Ti4CrPd3 (P4/mmm)

The starting structure is a calculated one from the Alexandria database (agm005980915).

How was it computed?
We optimised the atoms and lattice with plane-wave PBEsol, keeping the symmetry. We then ran the hybrid HSE06 on the result. For comparison we relaxed it with the machine-learned potential MACE-MPA-0.

Computing times, on virtual CPUs of a shared AMD EPYC server
Method | k-points | One run
PBEsol | 13×13×3 | 40 s on 1 CPU
r2SCAN | 13×13×3 | 36 s on 1 CPU
HSE06 | 12×12×3 | 1.8 min on 8 CPUs
MACE-MPA-0 | n/a | under 1 s on 1 CPU
PBEsol+DMFT (w2dynamics) | 12×12×2 | not given
One run is the wall time to compute the 8-atom cell from scratch, at fixed geometry with those k-points, plus any analysis of its bands, orbitals and charges, which differs between methods. DMFT's k-points and times are for primitive cells, which can have fewer atoms, and one run covers its bands and all the iterations of its loop.

The properties listed below are for a state with no moment on Cr. HSE06 tends to make a metal's bands too wide and its moments too large, so a GGA is often nearer to measurement. The density of states is a broadened average over interpolated bands, and can be 20% or more from the value at the Fermi level itself.

Where are the atoms?
data_Ti4CrPd3
_symmetry_space_group_name_H-M 'P4/mmm'
_symmetry_Int_Tables_number 123
_cell_length_a 2.92
_cell_length_b 2.92
_cell_length_c 13.79
_cell_angle_alpha 90
_cell_angle_beta 90
_cell_angle_gamma 90
loop_
_atom_site_label
_atom_site_fract_x
_atom_site_fract_y
_atom_site_fract_z
Ti1 0 0 0.1061
Ti2 0 0 0.368
Cr1 0.5 0.5 0
Pd1 0.5 0.5 0.5
Pd2 0.5 0.5 0.2356

What is known of its stability?
At 0 K, PBEsol finds no imaginary vibration at the zone centre.

What does the calculation predict?
Formation energy (eV/atom): PBEsol gives −0.436, MACE-MPA-0 gives −0.437
Volume per atom (Å³): PBEsol gives 14.69, MACE-MPA-0 gives 15.20
Bulk modulus (GPa): PBEsol gives 172, MACE-MPA-0 gives 153
Density of states at E_F (states/eV per atom): PBEsol gives 1.17, HSE06 gives 0.90
Shear modulus (GPa): PBEsol gives 47, MACE-MPA-0 gives 42
Debye temperature from elasticity (K): PBEsol gives 332, MACE-MPA-0 gives 319

It has no band gap in PBEsol. It has none in HSE06 either. Dynamical mean-field theory (PBEsol+DMFT in w2dynamics; U = 4.5 eV and J = 0.7 eV on Cr d; U = 5.1 eV and J = 0.7 eV on Pd d; U = 3.7 eV and J = 0.57 eV on Ti d) describes the paramagnet at 600 K. Such results depend on U and J. The paramagnet is a Fermi liquid. It has a mass enhancement of 1.3 and no large unscreened d moment.